Relaxed structures: TiCu2

In TiCu2, every Ti atom was replaced by Ni or Ta. Each began in the structure of TiCu2, and the atoms and the lattice relaxed within its symmetry.

TiCu2 (Cmcm), relaxed in vdW-DF-cx (VASP):
{"group": "Cmcm", "cell": {"a": 7.895, "b": 4.521, "c": 4.365}, "sites": [["Cu", "8g", 0.1725, 0.3099, 0.25], ["Ti", "4c", 0, 0.2097, 0.75]]}

TiCu2 (Cmcm), relaxed in r2SCAN+rVV10 (our DFT code):
{"group": "Cmcm", "cell": {"a": 7.889, "b": 4.51, "c": 4.358}, "sites": [["Cu", "8g", 0.1732, 0.3093, 0.25], ["Ti", "4c", 0, 0.2119, 0.75]]}

TiCu2 (Cmcm), relaxed in TM (VASP):
{"group": "Cmcm", "cell": {"a": 7.937, "b": 4.478, "c": 4.371}, "sites": [["Cu", "8g", 0.1737, 0.2998, 0.25], ["Ti", "4c", 0, 0.2171, 0.75]]}

TiCu2 (Cmcm), relaxed in LDA (SIESTA):
{"group": "Cmcm", "cell": {"a": 7.747, "b": 4.47, "c": 4.281}, "sites": [["Cu", "8g", 0.1725, 0.3164, 0.25], ["Ti", "4c", 0, 0.2052, 0.75]]}

NiCu2 (Cmcm), relaxed in r2SCAN+rVV10 (our DFT code):
{"group": "Cmcm", "cell": {"a": 7.451, "b": 4.307, "c": 4.084}, "sites": [["Cu", "8g", 0.1652, 0.3337, 0.75], ["Ni", "4c", 0, 0.1612, 0.25]]}

TaCu2 (Fmmm), relaxed in vdW-DF-cx (VASP):
{"group": "Fmmm", "cell": {"a": 3.898, "b": 3.902, "c": 10.758}, "sites": [["Cu", "8i", 0, 0, 0.3222], ["Ta", "4a", 0, 0, 0]]}

TaCu2 (Fmmm), relaxed in r2SCAN+rVV10 (our DFT code):
{"group": "Fmmm", "cell": {"a": 3.919, "b": 3.928, "c": 10.549}, "sites": [["Cu", "8i", 0, 0, 0.3211], ["Ta", "4a", 0, 0, 0]]}

TaCu2 (started in Fmmm), relaxed in HSE06 (our DFT code):
{"group": "I4/mmm", "cell": {"a": 2.752, "c": 11.108}, "sites": [["Cu", "4e", 0, 0, 0.3233], ["Ta", "2a", 0, 0, 0]]}

TaCu2 (started in Fmmm), relaxed in LDA (SIESTA):
{"group": "I4/mmm", "cell": {"a": 2.717, "c": 10.595}, "sites": [["Cu", "4e", 0, 0, 0.1784], ["Ta", "2b", 0, 0, 0.5]]}

NiCu2 (Cmcm), held on the lattice of TiCu2, relaxed in r2SCAN (our DFT code):
{"group": "Cmcm", "cell": {"a": 7.917, "b": 4.523, "c": 4.377}, "sites": [["Cu", "8g", 0.1638, 0.3319, 0.25], ["Ni", "4c", 0, 0.1584, 0.75]]}

NiCu2 (Cmcm), held on the lattice of TiCu2, relaxed in PBEsol (our DFT code):
{"group": "Cmcm", "cell": {"a": 7.859, "b": 4.509, "c": 4.348}, "sites": [["Cu", "8g", 0.1641, 0.3321, 0.25], ["Ni", "4c", 0, 0.1587, 0.75]]}

NiCu2 (Cmcm), held on the lattice of TiCu2, relaxed in r2SCAN+rVV10 (our DFT code):
{"group": "Cmcm", "cell": {"a": 7.89, "b": 4.51, "c": 4.358}, "sites": [["Cu", "8g", 0.1639, 0.3319, 0.25], ["Ni", "4c", 0, 0.1587, 0.75]]}

NiCu2 (Cmcm), held on the lattice of TiCu2, relaxed in HSE06 (our DFT code):
{"group": "Cmcm", "cell": {"a": 7.982, "b": 4.519, "c": 4.42}, "sites": [["Cu", "8g", 0.1631, 0.3291, 0.25], ["Ni", "4c", 0, 0.162, 0.75]]}
